Relaxed structures: Ba6HfZr3O14

In Ba6HfZr3O14, every Zr atom was replaced by Ti or Sn. Each began in the structure of Ba6HfZr3O14, and the atoms and the lattice relaxed within its symmetry.

Ba6HfTi3O14 (Amm2), relaxed in PBEsol (VASP):
{"group": "Amm2", "cell": {"a": 5.686, "b": 5.686, "c": 21.274}, "sites": [["Ba", "2a", 0, 0, 0.1853], ["Ba", "2a", 0, 0, 0.8176], ["Ba", "2a", 0, 0, 0.9977], ["Ba", "2b", 0.5, 0, 0.3173], ["Ba", "2b", 0.5, 0, 0.4978], ["Ba", "2b", 0.5, 0, 0.6858], ["Hf", "2a", 0, 0, 0.5948], ["O", "2a", 0, 0, 0.3125], ["O", "2a", 0, 0, 0.497], ["O", "2a", 0, 0, 0.6923], ["O", "2b", 0.5, 0, 0.1876], ["O", "2b", 0.5, 0, 0.8134], ["O", "2b", 0.5, 0, 0.9979], ["O", "8f", 0.2499, 0.2491, 0.4047], ["O", "8f", 0.2564, 0.2436, 0.0949], ["Ti", "2a", 0, 0, 0.4029], ["Ti", "2b", 0.5, 0, 0.0969], ["Ti", "2b", 0.5, 0, 0.9051]]}

Ba6HfSn3O14 (Amm2), relaxed in PBEsol (VASP):
{"group": "Amm2", "cell": {"a": 5.854, "b": 5.854, "c": 21.453}, "sites": [["Ba", "2a", 0, 0, 0.0008], ["Ba", "2a", 0, 0, 0.185], ["Ba", "2a", 0, 0, 0.8139], ["Ba", "2b", 0.5, 0, 0.3139], ["Ba", "2b", 0.5, 0, 0.5008], ["Ba", "2b", 0.5, 0, 0.6851], ["Hf", "2a", 0, 0, 0.4032], ["O", "2a", 0, 0, 0.3074], ["O", "2a", 0, 0, 0.5008], ["O", "2a", 0, 0, 0.6931], ["O", "2b", 0.5, 0, 0.0001], ["O", "2b", 0.5, 0, 0.1934], ["O", "2b", 0.5, 0, 0.8063], ["O", "8f", 0.2492, 0.2493, 0.4043], ["O", "8f", 0.2504, 0.2497, 0.0955], ["Sn", "2a", 0, 0, 0.5969], ["Sn", "2b", 0.5, 0, 0.097], ["Sn", "2b", 0.5, 0, 0.9029]]}

Ba6HfTi3O14 (Amm2), held on the lattice of Ba6HfZr3O14, relaxed in r2SCAN (VASP):
{"group": "Amm2", "cell": {"a": 5.93, "b": 5.93, "c": 21.837}, "sites": [["Ba", "2a", 0, 0, 0.181], ["Ba", "2a", 0, 0, 0.8209], ["Ba", "2a", 0, 0, 0.9975], ["Ba", "2b", 0.5, 0, 0.3223], ["Ba", "2b", 0.5, 0, 0.4978], ["Ba", "2b", 0.5, 0, 0.6812], ["Hf", "2a", 0, 0, 0.5934], ["O", "2a", 0, 0, 0.3172], ["O", "2a", 0, 0, 0.4972], ["O", "2a", 0, 0, 0.6884], ["O", "2b", 0.5, 0, 0.1822], ["O", "2b", 0.5, 0, 0.8182], ["O", "2b", 0.5, 0, 0.9978], ["O", "8f", 0.2497, 0.2489, 0.406], ["O", "8f", 0.2548, 0.2452, 0.0937], ["Ti", "2a", 0, 0, 0.4046], ["Ti", "2b", 0.5, 0, 0.0951], ["Ti", "2b", 0.5, 0, 0.9063]]}

Ba6HfTi3O14 (Amm2), held on the lattice of Ba6HfZr3O14, relaxed in PBEsol (VASP):
{"group": "Amm2", "cell": {"a": 5.899, "b": 5.899, "c": 21.638}, "sites": [["Ba", "2a", 0, 0, 0.1811], ["Ba", "2a", 0, 0, 0.8207], ["Ba", "2a", 0, 0, 0.9973], ["Ba", "2b", 0.5, 0, 0.3223], ["Ba", "2b", 0.5, 0, 0.4977], ["Ba", "2b", 0.5, 0, 0.6814], ["Hf", "2a", 0, 0, 0.5939], ["O", "2a", 0, 0, 0.3162], ["O", "2a", 0, 0, 0.4971], ["O", "2a", 0, 0, 0.6897], ["O", "2b", 0.5, 0, 0.1832], ["O", "2b", 0.5, 0, 0.8172], ["O", "2b", 0.5, 0, 0.9979], ["O", "8f", 0.2498, 0.2488, 0.4057], ["O", "8f", 0.2551, 0.245, 0.094], ["Ti", "2a", 0, 0, 0.404], ["Ti", "2b", 0.5, 0, 0.0956], ["Ti", "2b", 0.5, 0, 0.9059]]}
